Relaxed structures: Sc3Au2Cu

In Sc3Au2Cu, every Cu atom was replaced by Rh or Pt. Each began in the structure of Sc3Au2Cu, and the atoms and the lattice relaxed within its symmetry.

Sc3Au2Cu (P4/mmm), relaxed in LDA (VASP):
{"group": "P4/mmm", "cell": {"a": 3.282, "c": 9.806}, "sites": [["Au", "2h", 0.5, 0.5, 0.172], ["Cu", "1d", 0.5, 0.5, 0.5], ["Sc", "1a", 0, 0, 0], ["Sc", "2g", 0, 0, 0.3438]]}

Sc3Au2Cu (P4/mmm), relaxed in mBEEF (VASP):
{"group": "P4/mmm", "cell": {"a": 3.339, "c": 10.0}, "sites": [["Au", "2h", 0.5, 0.5, 0.1711], ["Cu", "1d", 0.5, 0.5, 0.5], ["Sc", "1a", 0, 0, 0], ["Sc", "2g", 0, 0, 0.3408]]}

Sc3Au2Rh (P4/mmm), relaxed in mBEEF (VASP):
{"group": "P4/mmm", "cell": {"a": 3.304, "c": 10.115}, "sites": [["Au", "2h", 0.5, 0.5, 0.1737], ["Rh", "1d", 0.5, 0.5, 0.5], ["Sc", "1a", 0, 0, 0], ["Sc", "2g", 0, 0, 0.3421]]}

Sc3Au2Pt (P4/mmm), relaxed in mBEEF (VASP):
{"group": "P4/mmm", "cell": {"a": 3.347, "c": 9.998}, "sites": [["Au", "2h", 0.5, 0.5, 0.1719], ["Pt", "1d", 0.5, 0.5, 0.5], ["Sc", "1a", 0, 0, 0], ["Sc", "2g", 0, 0, 0.3406]]}
